Relaxed structures: Ba2CaB6O12

In Ba2CaB6O12, every Ba atom was replaced by Sr or Pb. Each began in the structure of Ba2CaB6O12, and the atoms and the lattice relaxed within its symmetry.

Ba2CaB6O12 (R-3), relaxed in HSE06 (VASP):
{"group": "R-3", "cell": {"a": 7.168, "c": 18.001}, "sites": [["B", "18f", 0.0456, 0.2175, 0.5833], ["Ba", "6c", 0, 0, 0.2052], ["Ca", "3a", 0, 0, 0], ["O", "18f", 0.0016, 0.2511, 0.9134], ["O", "18f", 0.0437, 0.2099, 0.4155]]}

Ba2CaB6O12 (R-3), relaxed in PBEsol (VASP):
{"group": "R-3", "cell": {"a": 7.14, "c": 17.579}, "sites": [["B", "18f", 0.0459, 0.2193, 0.5828], ["Ba", "6c", 0, 0, 0.2069], ["Ca", "3a", 0, 0, 0], ["O", "18f", 0.0051, 0.2511, 0.9126], ["O", "18f", 0.044, 0.2122, 0.4155]]}

Ba2CaB6O12 (R-3), relaxed in r2SCAN (VASP):
{"group": "R-3", "cell": {"a": 7.18, "c": 17.581}, "sites": [["B", "18f", 0.0462, 0.8278, 0.5838], ["Ba", "6c", 0, 0, 0.2086], ["Ca", "3a", 0, 0, 0], ["O", "18f", 0.0015, 0.751, 0.9129], ["O", "18f", 0.044, 0.8337, 0.4143]]}

Ba2CaB6O12 (R-3), relaxed in mBEEF (VASP):
{"group": "R-3", "cell": {"a": 7.202, "c": 18.119}, "sites": [["B", "18f", 0.0453, 0.2166, 0.5843], ["Ba", "6c", 0, 0, 0.2057], ["Ca", "3a", 0, 0, 0], ["O", "18f", 0.0002, 0.7485, 0.0866], ["O", "18f", 0.0433, 0.2088, 0.4141]]}

Sr2CaB6O12 (R-3), relaxed in PBEsol (VASP):
{"group": "R-3", "cell": {"a": 6.961, "c": 17.425}, "sites": [["B", "18f", 0.0407, 0.2218, 0.5815], ["Ca", "3a", 0, 0, 0], ["O", "18f", 0.0211, 0.2617, 0.91], ["O", "18f", 0.0394, 0.2157, 0.4165], ["Sr", "6c", 0, 0, 0.2002]]}

Sr2CaB6O12 (R-3), relaxed in r2SCAN (VASP):
{"group": "R-3", "cell": {"a": 6.982, "c": 17.449}, "sites": [["B", "18f", 0.0405, 0.2211, 0.5824], ["Ca", "3a", 0, 0, 0], ["O", "18f", 0.0188, 0.2619, 0.9101], ["O", "18f", 0.0391, 0.2141, 0.4154], ["Sr", "6c", 0, 0, 0.2011]]}

Pb2CaB6O12 (R-3), relaxed in PBEsol (VASP):
{"group": "R-3", "cell": {"a": 7.07, "c": 17.368}, "sites": [["B", "18f", 0.0477, 0.2203, 0.5801], ["Ca", "3a", 0, 0, 0], ["O", "18f", 0.0048, 0.2454, 0.9083], ["O", "18f", 0.0464, 0.2145, 0.4177], ["Pb", "6c", 0, 0, 0.1946]]}

Pb2CaB6O12 (R-3), relaxed in r2SCAN (VASP):
{"group": "R-3", "cell": {"a": 7.089, "c": 17.354}, "sites": [["B", "18f", 0.0479, 0.8281, 0.5811], ["Ca", "3a", 0, 0, 0], ["O", "18f", 0.002, 0.7573, 0.9081], ["O", "18f", 0.0463, 0.8332, 0.4164], ["Pb", "6c", 0, 0, 0.1955]]}

Pb2CaB6O12 (R-3), relaxed in mBEEF (VASP):
{"group": "R-3", "cell": {"a": 7.152, "c": 17.989}, "sites": [["B", "18f", 0.0504, 0.2179, 0.581], ["Ca", "3a", 0, 0, 0], ["O", "18f", 0.0064, 0.7612, 0.0912], ["O", "18f", 0.0489, 0.2115, 0.4169], ["Pb", "6c", 0, 0, 0.1884]]}

Sr2CaB6O12 (R-3), held on the lattice of Ba2CaB6O12, relaxed in HSE06 (VASP):
{"group": "R-3", "cell": {"a": 7.168, "c": 18.004}, "sites": [["B", "18f", 0.0446, 0.8272, 0.5805], ["Ca", "3a", 0, 0, 0], ["O", "18f", 0.0035, 0.751, 0.9099], ["O", "18f", 0.043, 0.833, 0.4179], ["Sr", "6c", 0, 0, 0.1956]]}

Sr2CaB6O12 (R-3), held on the lattice of Ba2CaB6O12, relaxed in PBEsol (VASP):
{"group": "R-3", "cell": {"a": 7.14, "c": 17.58}, "sites": [["B", "18f", 0.0445, 0.8255, 0.5801], ["Ca", "3a", 0, 0, 0], ["O", "18f", 0.0077, 0.7543, 0.9095], ["O", "18f", 0.043, 0.8308, 0.4182], ["Sr", "6c", 0, 0, 0.1977]]}

Sr2CaB6O12 (R-3), held on the lattice of Ba2CaB6O12, relaxed in r2SCAN (VASP):
{"group": "R-3", "cell": {"a": 7.181, "c": 17.582}, "sites": [["B", "18f", 0.0442, 0.8263, 0.5813], ["Ca", "3a", 0, 0, 0], ["O", "18f", 0.0048, 0.7511, 0.9098], ["O", "18f", 0.0425, 0.8323, 0.4167], ["Sr", "6c", 0, 0, 0.199]]}
